Zr3VN (C2/m)

This crystal was built from Zr3TiN (C2/m) by replacing Ti by V.

How was it computed?
The geometry is from r2SCAN (VASP, 520 eV cutoff) under symmetry constraints. Values from PBEsol (Quantum ESPRESSO) and the machine-learned potential PET-OMat-S follow a separate relaxation.

Computing times, on virtual CPUs of a shared Intel Xeon server
Method | k-points | One run
r2SCAN (VASP) | 6×6×7 | not given
r2SCAN (GPAW) | 6×6×7 | 27 min on 8 CPUs
PBEsol (Quantum ESPRESSO) | 6×6×7 | not given
PET-OMat-S | n/a | under 1 s on 1 CPU
PBEsol+DMFT (w2dynamics) | 6×6×6 | not given
One run is the wall time to compute the 10-atom cell from scratch, at fixed geometry with those k-points, plus any analysis of its bands, orbitals and charges, which differs between methods. DMFT's k-points and times are for primitive cells, which can have fewer atoms, and one run covers its bands and all the iterations of its loop.

A machine-learned potential finds that this structure, once disturbed, distorts and gains at least 5 meV per atom. The density of states is a broadened average over interpolated bands, and can be 20% or more from the value at the Fermi level itself.

Where are the atoms?
Monoclinic, C2/m (No. 12), with a = 7.046 Å, b = 9.998 Å, c = 6.096 Å, β = 124.1°
N 4i (0.748, 0, 0.247)
V 4i (0.427, 0, 0.143)
Zr 4i (0.092, 0, 0.319), 8j (0.256, 0.273, 0.246)

What is known of its stability?
At 0 K, PET-OMat-S finds it unstable against strain.

What does the calculation predict?
Property | r2SCAN | PBEsol | PET-OMat-S
Formation energy (eV/atom) | −0.698 | −0.689 | −0.586
Volume per atom (Å³) | 17.78 | 17.17 | 17.81
Density of states within 0.4 eV of E_F (states/eV per atom) | 0.78 | 0.89 | n/a

It has no band gap in r2SCAN, and the states at the Fermi level are mainly Zr d and V d. Dynamical mean-field theory (PBEsol+DMFT in w2dynamics; U = 5.8 eV and J = 0.64 eV on V d; a static U of 6 eV on N p) describes the paramagnet at 600 K. Such results depend on U and J, and some true Mott insulators stay metals. The paramagnet is a Fermi liquid. It has a mass enhancement of 1.2 and no large unscreened d moment.